Relaxed structures: TeO3

Biaxial strain was applied to TeO3 in the (0001) plane. Positive strain is tensile. The atoms and the rest of the lattice relaxed, so that the only stress is the imposed one.

TeO3 (R-3c), relaxed in PBEsol (VASP):
{"group": "R-3c", "cell": {"a": 4.965, "c": 13.138}, "sites": [["O", "18e", 0, 0.3588, 0.75], ["Te", "6b", 0, 0, 0]]}

TeO3 (R-3c), -1.5% biaxial strain in the (0001) plane, relaxed in PBEsol (VASP):
{"group": "R-3c", "cell": {"a": 4.891, "c": 13.265}, "sites": [["O", "18e", 0, 0.3525, 0.75], ["Te", "6b", 0, 0, 0]]}

TeO3 (R-3c), -3% biaxial strain in the (0001) plane, relaxed in PBEsol (VASP):
{"group": "R-3c", "cell": {"a": 4.816, "c": 13.395}, "sites": [["O", "18e", 0, 0.3463, 0.25], ["Te", "6b", 0, 0, 0]]}

TeO3 (R-3c), -4.5% biaxial strain in the (0001) plane, relaxed in PBEsol (VASP):
{"group": "R-3c", "cell": {"a": 4.742, "c": 13.527}, "sites": [["O", "18e", 0, 0.3405, 0.75], ["Te", "6b", 0, 0, 0]]}

TeO3 (R-3c), -4.5% biaxial strain in the (0001) plane, other dimensions held, relaxed in PBEsol (VASP):
{"group": "R-3c", "cell": {"a": 4.742, "c": 13.138}, "sites": [["O", "18e", 0, 0.3371, 0.75], ["Te", "6b", 0, 0, 0]]}
